Relaxed structures: ErAuCu4

Biaxial strain was applied to ErAuCu4 in the (001) plane. Positive strain is tensile. The atoms and the rest of the lattice relaxed, so that the only stress is the imposed one.

ErAuCu4 (F-43m), -2.4% biaxial strain in the (001) plane, spin-polarized, relaxed in PBEsol:
{"group": "I-4m2", "cell": {"a": 4.834, "c": 7.189}, "sites": [["Au", "2d", 0, 0.5, 0.75], ["Cu", "8i", 0, 0.2471, 0.374], ["Er", "2a", 0, 0, 0]]}

ErAuCu4 (F-43m), -1.2% biaxial strain in the (001) plane, spin-polarized, relaxed in PBEsol:
{"group": "I-4m2", "cell": {"a": 4.893, "c": 7.094}, "sites": [["Au", "2d", 0, 0.5, 0.75], ["Cu", "8i", 0, 0.2478, 0.3748], ["Er", "2a", 0, 0, 0]]}

ErAuCu4 (F-43m), +1.2% biaxial strain in the (001) plane, spin-polarized, relaxed in PBEsol:
{"group": "I-4m2", "cell": {"a": 5.012, "c": 6.917}, "sites": [["Au", "2c", 0, 0.5, 0.25], ["Cu", "8i", 0, 0.2496, 0.6232], ["Er", "2a", 0, 0, 0]]}

ErAuCu4 (F-43m), +2.4% biaxial strain in the (001) plane, spin-polarized, relaxed in PBEsol:
{"group": "I-4m2", "cell": {"a": 5.072, "c": 6.834}, "sites": [["Au", "2d", 0, 0.5, 0.75], ["Cu", "8i", 0, 0.2509, 0.3779], ["Er", "2a", 0, 0, 0]]}

ErAuCu4 (F-43m), +2.4% biaxial strain in the (001) plane, other dimensions held, spin-polarized, relaxed in PBEsol:
{"group": "I-4m2", "cell": {"a": 5.072, "c": 7.004}, "sites": [["Au", "2d", 0, 0.5, 0.75], ["Cu", "8i", 0, 0.2501, 0.3772], ["Er", "2a", 0, 0, 0]]}
